Relaxed structures: IrPt3

One point defect at a time was put into IrPt3: Ir vacancy; Ir-on-Pt antisite; H interstitial. The perfect cell has 32 atoms. Its lattice was held, and the atoms relaxed.

IrPt3 (Pm-3m), relaxed in r2SCAN+SOC:
{"group": "Pm-3m", "cell": {"a": 3.917}, "sites": [["Ir", "1a", 0, 0, 0], ["Pt", "3c", 0, 0.5, 0.5]]}

A neutral Ir vacancy in IrPt3 (Pm-3m), 32-atom cell, relaxed in r2SCAN:
{"group": "Pm-3m", "cell": {"a": 7.831}, "sites": [["Ir", "1b", 0.5, 0.5, 0.5], ["Ir", "3c", 0, 0.5, 0.5], ["Ir", "3d", 0, 0, 0.5], ["Pt", "12i", 0, 0.2477, 0.2477], ["Pt", "12j", 0.2493, 0.2493, 0.5]]}

A neutral Ir vacancy in IrPt3 (Pm-3m), 32-atom cell, relaxed in PBEsol:
{"group": "Pm-3m", "cell": {"a": 7.792}, "sites": [["Ir", "1b", 0.5, 0.5, 0.5], ["Ir", "3c", 0, 0.5, 0.5], ["Ir", "3d", 0, 0, 0.5], ["Pt", "12i", 0, 0.2476, 0.2476], ["Pt", "12j", 0.2493, 0.2493, 0.5]]}

A neutral Ir vacancy in IrPt3 (Pm-3m), 32-atom cell, relaxed in r2SCAN+SOC:
{"group": "Pm-3m", "cell": {"a": 7.835}, "sites": [["Ir", "1b", 0.5, 0.5, 0.5], ["Ir", "3c", 0, 0.5, 0.5], ["Ir", "3d", 0, 0, 0.5], ["Pt", "12i", 0, 0.2475, 0.2475], ["Pt", "12j", 0.2492, 0.2492, 0.5]]}

A neutral Ir-on-Pt antisite in IrPt3 (Pm-3m), 32-atom cell, relaxed in r2SCAN:
{"group": "P4/mmm", "cell": {"a": 7.831, "c": 7.831}, "sites": [["Ir", "1a", 0, 0, 0], ["Ir", "4j", 0.2473, 0.2473, 0], ["Ir", "4k", 0.2499, 0.2499, 0.5], ["Pt", "1b", 0, 0, 0.5], ["Pt", "1c", 0.5, 0.5, 0], ["Pt", "1d", 0.5, 0.5, 0.5], ["Pt", "2e", 0, 0.5, 0.5], ["Pt", "2f", 0, 0.5, 0], ["Pt", "8s", 0, 0.2483, 0.2486], ["Pt", "8t", 0.2497, 0.5, 0.2493]]}

A neutral Ir-on-Pt antisite in IrPt3 (Pm-3m), 32-atom cell, relaxed in PBEsol:
{"group": "P4/mmm", "cell": {"a": 7.792, "c": 7.792}, "sites": [["Ir", "1a", 0, 0, 0], ["Ir", "4j", 0.2476, 0.2476, 0], ["Ir", "4k", 0.2498, 0.2498, 0.5], ["Pt", "1b", 0, 0, 0.5], ["Pt", "1c", 0.5, 0.5, 0], ["Pt", "1d", 0.5, 0.5, 0.5], ["Pt", "2e", 0, 0.5, 0.5], ["Pt", "2f", 0, 0.5, 0], ["Pt", "8s", 0, 0.2485, 0.2487], ["Pt", "8t", 0.2498, 0.5, 0.2494]]}

A neutral Ir-on-Pt antisite in IrPt3 (Pm-3m), 32-atom cell, relaxed in r2SCAN+SOC:
{"group": "P4/mmm", "cell": {"a": 7.835, "c": 7.835}, "sites": [["Ir", "1a", 0, 0, 0], ["Ir", "4j", 0.2474, 0.2474, 0], ["Ir", "4k", 0.2499, 0.2499, 0.5], ["Pt", "1b", 0, 0, 0.5], ["Pt", "1c", 0.5, 0.5, 0], ["Pt", "1d", 0.5, 0.5, 0.5], ["Pt", "2e", 0, 0.5, 0.5], ["Pt", "2f", 0, 0.5, 0], ["Pt", "8s", 0, 0.2484, 0.2487], ["Pt", "8t", 0.2498, 0.5, 0.2493]]}

A neutral H interstitial in IrPt3 (Pm-3m), 32-atom cell, relaxed in r2SCAN:
{"group": "P4mm", "cell": {"a": 7.831, "c": 7.831}, "sites": [["H", "1a", 0, 0, 0.797], ["Ir", "1a", 0, 0, 0.0148], ["Ir", "1a", 0, 0, 0.503], ["Ir", "1b", 0.5, 0.5, 0.0073], ["Ir", "1b", 0.5, 0.5, 0.505], ["Ir", "2c", 0, 0.5, 0.0074], ["Ir", "2c", 0, 0.5, 0.5057], ["Pt", "4d", 0.2504, 0.2504, 0.5055], ["Pt", "4d", 0.2505, 0.2505, 0.0068], ["Pt", "4e", 0, 0.2516, 0.257], ["Pt", "4e", 0, 0.2561, 0.7547], ["Pt", "4f", 0.2504, 0.5, 0.2563], ["Pt", "4f", 0.252, 0.5, 0.7564]]}

A neutral H interstitial in IrPt3 (Pm-3m), 32-atom cell, relaxed in PBEsol:
{"group": "P4mm", "cell": {"a": 7.792, "c": 7.792}, "sites": [["H", "1a", 0, 0, 0.7867], ["Ir", "1a", 0, 0, 0.0137], ["Ir", "1a", 0, 0, 0.5033], ["Ir", "1b", 0.5, 0.5, 0.0076], ["Ir", "1b", 0.5, 0.5, 0.5055], ["Ir", "2c", 0, 0.5, 0.0078], ["Ir", "2c", 0, 0.5, 0.5057], ["Pt", "4d", 0.2504, 0.2504, 0.5059], ["Pt", "4d", 0.2506, 0.2506, 0.0072], ["Pt", "4e", 0, 0.2511, 0.257], ["Pt", "4e", 0, 0.2559, 0.7556], ["Pt", "4f", 0.2502, 0.5, 0.2567], ["Pt", "4f", 0.2518, 0.5, 0.7566]]}

A neutral H interstitial in IrPt3 (Pm-3m), 32-atom cell, relaxed in r2SCAN+SOC:
{"group": "P4mm", "cell": {"a": 7.835, "c": 7.835}, "sites": [["H", "1a", 0, 0, 0.7973], ["Ir", "1a", 0, 0, 0.0153], ["Ir", "1a", 0, 0, 0.5027], ["Ir", "1b", 0.5, 0.5, 0.0074], ["Ir", "1b", 0.5, 0.5, 0.5049], ["Ir", "2c", 0, 0.5, 0.0076], ["Ir", "2c", 0, 0.5, 0.5054], ["Pt", "4d", 0.2503, 0.2503, 0.5056], ["Pt", "4d", 0.2505, 0.2505, 0.0067], ["Pt", "4e", 0, 0.2516, 0.257], ["Pt", "4e", 0, 0.2562, 0.7547], ["Pt", "4f", 0.2504, 0.5, 0.2563], ["Pt", "4f", 0.2521, 0.5, 0.7563]]}
